Crystal record: TaPt8 (I4/mmm)

The starting structure is a calculated one, made by putting other elements into a structure from the Materials Project or the Crystallography Open Database and relaxing it with the learned potential PET-OMat.

How was it computed?
PBEsol: plane-wave DFT (VASP), gave the structure
PET-OMAD-S: machine-learned potential, relaxed for itself

Computing times, on virtual CPUs of a shared Intel Xeon server
Method | k-points | One run
PBEsol (VASP) | 9×9×9 | 3 min on 1 CPU
r2SCAN (VASP) | 9×9×9 | 2.3 min on 6 CPUs
TM (VASP) | 9×9×9 | 3.1 min on 4 CPUs
PET-OMAD-S | n/a | under 1 s on 1 CPU
One run is the wall time to compute the 9-atom cell from scratch, at fixed geometry with those k-points, plus any analysis of its bands, orbitals and charges, which differs between methods.

The density of states is a broadened average over interpolated bands, and can be 20% or more from the value at the Fermi level itself.

Where are the atoms?
data_TaPt8
_symmetry_space_group_name_H-M 'I4/mmm'
_symmetry_Int_Tables_number 139
_cell_length_a 8.351
_cell_length_b 8.351
_cell_length_c 3.912
_cell_angle_alpha 90
_cell_angle_beta 90
_cell_angle_gamma 90
loop_
_atom_site_label
_atom_site_fract_x
_atom_site_fract_y
_atom_site_fract_z
Ta1 0 0 0
Pt1 0.3374 0.3374 0
Pt2 0 0.3301 0

What does the calculation predict?
Method | Formation energy (eV/atom) | Volume per atom (Å³) | Bulk modulus (GPa) | Density of states within 0.4 eV of E_F (states/eV per atom)
PBEsol | −0.424 | 15.16 | n/a | 0.79
PET-OMAD-S | −0.436 | 15.14 | 264 | n/a

It has no band gap in PBEsol, and the states at the Fermi level are mainly Pt d.

What is known of its stability?
At 0 K, PET-OMAD-S finds no imaginary vibration in a supercell of 72 atoms.